Relaxed structures: AuAsTe

One point defect at a time was put into AuAsTe: Au-on-As antisite; Te vacancy. The perfect cell has 24 atoms. Its lattice was held, and the atoms relaxed.

AuAsTe (Pca21), relaxed in r2SCAN+D3(BJ):
{"group": "Pca2_1", "cell": {"a": 6.046, "b": 8.236, "c": 6.198}, "sites": [["As", "4a", 0.1153, 0.1283, 0.872], ["Au", "4a", 0.0103, 0.2203, 0.498], ["Te", "4a", 0.1031, 0.6654, 0.6076]]}

AuAsTe (Pca21), relaxed in rVV10:
{"group": "Pca2_1", "cell": {"a": 6.198, "b": 8.248, "c": 6.35}, "sites": [["As", "4a", 0.1137, 0.1283, 0.8726], ["Au", "4a", 0.012, 0.2241, 0.4981], ["Te", "4a", 0.1036, 0.6594, 0.6069]]}

A neutral Au-on-As antisite in AuAsTe (Pca21), 24-atom cell, relaxed in r2SCAN+D3(BJ):
24
Lattice="-6.0464 0 -6.1976 6.0464 0 -6.1976 6.0464 -8.2364 0" pbc="T T T"
As 5.291 -7.301 -11.652
Te 2.414 -5.518 -9.996
Au 5.947 -6.616 -9.304
Au 3.021 -1.648 -9.282
As 3.617 -7.292 -8.511
As 0.676 -1.133 -8.532
Te 0.574 -5.537 -6.852
Te 6.626 -5.497 -6.94
Te -2.402 -2.716 -6.859
Te 3.626 -2.721 -6.879
Au 3.03 -6.511 -6.172
Au 9.061 -6.524 -6.222
Au 0.05 -1.761 -6.174
Au 5.994 -1.728 -5.987
As -3.76 -1.015 -5.464
As 5.337 -7.174 -5.431
As 2.331 -1.024 -5.427
Te 2.321 -5.499 -3.784
Te 5.559 -3.005 -3.688
Te -0.505 -2.501 -3.667
Au 3.225 -1.7 -3.174
Au 5.952 -6.383 -3.116
As 3.689 -7.195 -2.361
Au 0.883 -0.838 -2.156

A neutral Au-on-As antisite in AuAsTe (Pca21), 24-atom cell, relaxed in rVV10:
24
Lattice="-6.1977 0 -6.3503 6.1977 0 -6.3503 6.1977 -8.2484 0" pbc="T T T"
As 5.444 -7.298 -11.941
Te 2.492 -5.464 -10.234
Au 6.095 -6.586 -9.531
Au 3.075 -1.714 -9.514
As 3.711 -7.29 -8.719
As 0.685 -1.138 -8.739
Te 6.805 -5.447 -7.104
Te 0.607 -5.486 -7.012
Te -2.473 -2.776 -7.02
Te 3.724 -2.785 -7.037
Au 9.315 -6.481 -6.376
Au 3.136 -6.461 -6.323
Au 0.052 -1.816 -6.329
Au 6.171 -1.773 -6.153
As 5.494 -7.173 -5.564
As -3.843 -1.016 -5.593
As 2.386 -1.045 -5.558
Te 2.389 -5.449 -3.866
Te 5.675 -3.037 -3.777
Te -0.552 -2.591 -3.777
Au 6.113 -6.353 -3.188
Au 3.245 -1.772 -3.237
As 3.79 -7.198 -2.421
Au 0.835 -0.832 -2.256

A neutral Te vacancy in AuAsTe (Pca21), 24-atom cell, relaxed in r2SCAN+D3(BJ):
23
Lattice="-6.0464 0 -6.1976 6.0464 0 -6.1976 6.0464 -8.2364 0" pbc="T T T"
As 5.4 -7.087 -11.658
Te 2.345 -5.531 -10.139
Au 6.041 -6.699 -9.232
Au 2.951 -1.728 -9.222
As 3.689 -7.15 -8.524
As 0.67 -0.97 -8.413
Te 0.684 -5.45 -6.938
Te 3.622 -2.773 -6.824
Te -2.462 -2.746 -6.815
Au 9.073 -6.766 -6.223
Au 3.19 -6.385 -6.188
Au 6.081 -1.771 -6.139
Au -0.044 -1.659 -6.1
As 5.603 -7.028 -5.668
As -3.732 -1.001 -5.368
As 2.296 -1.041 -5.377
Te 2.372 -5.589 -3.661
Te -0.664 -2.752 -3.733
Te 5.397 -2.672 -3.702
Au 6.015 -6.521 -3.179
Au 2.941 -1.728 -3.026
As 3.767 -7.323 -2.373
As 0.65 -1.035 -2.27

A neutral Te vacancy in AuAsTe (Pca21), 24-atom cell, relaxed in rVV10:
23
Lattice="-6.1977 0 -6.3503 6.1977 0 -6.3503 6.1977 -8.2484 0" pbc="T T T"
As 5.562 -7.115 -11.927
Te 2.416 -5.473 -10.387
Au 3.007 -1.793 -9.454
Au 6.173 -6.604 -9.409
As 3.779 -7.138 -8.72
As 0.671 -1.001 -8.63
Te 0.685 -5.425 -7.097
Te -2.538 -2.826 -6.983
Te 3.723 -2.829 -6.985
Au 9.337 -6.706 -6.388
Au 3.261 -6.351 -6.325
Au 6.242 -1.767 -6.292
Au -0.036 -1.745 -6.257
As 5.736 -7.003 -5.843
As 2.35 -1.051 -5.519
As -3.801 -1.006 -5.505
Te -0.675 -2.827 -3.806
Te 5.532 -2.744 -3.808
Te 2.427 -5.522 -3.722
Au 6.158 -6.482 -3.288
Au 3.004 -1.784 -3.11
As 3.858 -7.318 -2.439
As 0.663 -1.033 -2.346
